Hexagonal Mg4ZnNi3O8 from first principles

This crystal was modelled from ZnO (P63mc) by making a 1 + 1 superlattice of Zn and Mg (0001) planes, then replacing 75% of the Zn by Ni in an ordered pattern.

How was it computed?
Structure relaxed by r2SCAN in our DFT code. Relaxed separately: the hybrid HSE06 (our DFT code) and PBEsol (our DFT code).

Computing times, on virtual CPUs of a shared AMD EPYC server
Method | k-points | One run
r2SCAN (our DFT code) | 6×5×5 | 2 min on 1 CPU
PBEsol (our DFT code) | 6×5×5 | 90 s on 1 CPU
r2SCAN (our DFT code, second run) | 6×5×5 | 92 s on 1 CPU
HISS (our DFT code) | 6×5×5 | 2.6 min on 8 CPUs
HSE06 (our DFT code) | 6×5×5 | 2.4 min on 8 CPUs
HSE06 (VASP) | 3×3×3 | not given
PBEsol+DMFT (w2dynamics) | 8×6×6 | not given
One run is the wall time to compute the 16-atom cell from scratch, at fixed geometry with those k-points, plus any analysis of its bands, orbitals and charges, which differs between methods. DMFT's k-points and times are for primitive cells, which can have fewer atoms, and one run covers its bands and all the iterations of its loop.

The cell's proportions changed by 32% as it relaxed. Bulk Mg4ZnNi3O8 was computed with parallel spins. At its relaxed geometry under PBEsol, one antiparallel start ends within 15 meV per magnetic atom, so the true order is left open. That test may not hold for r2SCAN, which finds much larger moments.

Where are the atoms?
{"space_group": "P-6m2 (No. 187)", "abc_angstrom": [6.961, 6.961, 4.183], "angles": [90, 90, 120], "sites": [["O", "3j", 0.1628, 0.3255, 0], ["O", "1e", 0.6667, 0.3333, 0], ["O", "3k", 0.3357, 0.1678, 0.5], ["O", "1d", 0.3333, 0.6667, 0.5], ["Mg", "3k", 0.1648, 0.3295, 0.5], ["Mg", "1f", 0.6667, 0.3333, 0.5], ["Ni", "3j", 0.3376, 0.1688, 0], ["Zn", "1c", 0.3333, 0.6667, 0]]}

What does the calculation predict?
Method | Band gap (eV) | Formation energy (eV/atom) | Spin moment per atom (μB) | Volume per atom (Å³)
r2SCAN | 1.12 | −2.000 | 0.38 | 10.97
HSE06 | 2.78 | −2.044 | 0.38 | 11.05
PBEsol | 0.00 | n/a | 0.14 | n/a

In r2SCAN the valence edge is mainly O p and Ni d; the conduction edge is mainly Ni d. The hybrid HISS in our DFT code disagrees on the band gap, giving 3.73 eV. Dynamical mean-field theory (PBEsol+DMFT in w2dynamics; U = 8.9 eV and J = 0.93 eV on Ni d; a static U of 8 eV on O p) describes the paramagnet at 600 K. Such results depend on U and J, and a gap is typically 0.6 eV off. The paramagnet is an insulator, whose gap is set by a wide band with few states. It has a gap of about 3.2 eV and unscreened d moments of up to 1.9 μB.

What is known of its stability?
At 0 K, the machine-learned potential SevenNet-0 finds no imaginary vibration in a supercell of 32 atoms.